Relaxed structures: ZrTiGeSi3

Films of ZrTiGeSi3 with (100) faces were cut to different thicknesses. Each has the bulk's composition, and bare surfaces. Indices refer to the conventional cell of the ordered crystal (C2). The in-plane lattice was held at the bulk's, and all atoms relaxed.

ZrTiGeSi3 (C2), relaxed in PBEsol (GPAW):
{"group": "C2", "cell": {"a": 4.97, "b": 8.499, "c": 5.046, "beta": 119.39}, "sites": [["Ge", "2a", 0, 0.1629, 0], ["Si", "2a", 0, 0.839, 0], ["Si", "2b", 0, 0.5896, 0.5], ["Si", "2b", 0, 0.9069, 0.5], ["Ti", "2b", 0, 0.2516, 0.5], ["Zr", "2a", 0, 0.5, 0]]}

The (100) surface of ZrTiGeSi3 (C2), 4.3 Å film, relaxed in PBEsol (GPAW):
12
Lattice="5.0466 0 0 0 8.4988 0 0 0 15.1647" pbc="T T F"
Ge 3.918 2.84 6.433
Si 0.988 4.39 6.371
Zr 3.8 0.12 6.503
Si 2.733 6.053 6.452
Si 1.247 7.993 6.504
Ti 1.446 1.976 7.255
Ti 4.976 6.226 7.91
Si 3.689 1.803 8.712
Si 0.128 3.744 8.661
Zr 2.622 4.37 8.662
Ge 2.503 7.089 8.731
Si 0.387 0.141 8.793

The (100) surface of ZrTiGeSi3 (C2), 6.5 Å film, relaxed in PBEsol (GPAW):
18
Lattice="5.0466 0 0 0 8.4988 0 0 0 17.3293" pbc="T T F"
Zr 3.818 0.087 6.442
Ge 3.815 2.849 6.363
Ti 1.307 2.114 6.645
Si 3.577 5.846 6.569
Si 1.265 7.891 6.621
Si 0.737 4.72 6.729
Si 0.076 0.744 8.665
Si 2.599 1.356 8.665
Si 0.076 3.243 8.665
Zr 2.599 4.219 8.665
Ti 0.076 6.408 8.665
Ge 2.599 7.13 8.665
Si 4.461 4.72 10.601
Ti 3.891 2.114 10.684
Si 3.933 7.891 10.709
Si 1.622 5.846 10.76
Zr 1.381 0.087 10.887
Ge 1.384 2.849 10.966

The (100) surface of ZrTiGeSi3 (C2), 8.7 Å film, relaxed in PBEsol (GPAW):
24
Lattice="5.0466 0 0 0 8.4988 0 0 0 19.494" pbc="T T F"
Ge 3.761 2.781 6.37
Zr 3.825 0.082 6.485
Si 3.514 5.904 6.49
Ti 1.267 2.122 6.725
Si 0.514 4.63 6.724
Si 1.271 7.978 6.705
Zr 2.563 4.275 8.502
Ti 0.07 6.388 8.625
Ge 2.576 7.128 8.637
Si 0.104 0.772 8.728
Si 2.677 1.368 8.707
Si 0.02 3.315 8.767
Si 3.954 7.564 10.727
Si 3.871 5.022 10.766
Si 1.298 5.617 10.787
Ti 3.905 2.139 10.869
Ge 1.398 2.879 10.857
Zr 1.411 0.026 10.992
Si 3.461 0.38 12.77
Si 2.703 3.729 12.789
Ti 2.708 6.371 12.769
Si 0.461 1.654 13.004
Zr 0.149 4.332 13.009
Ge 0.214 7.03 13.124
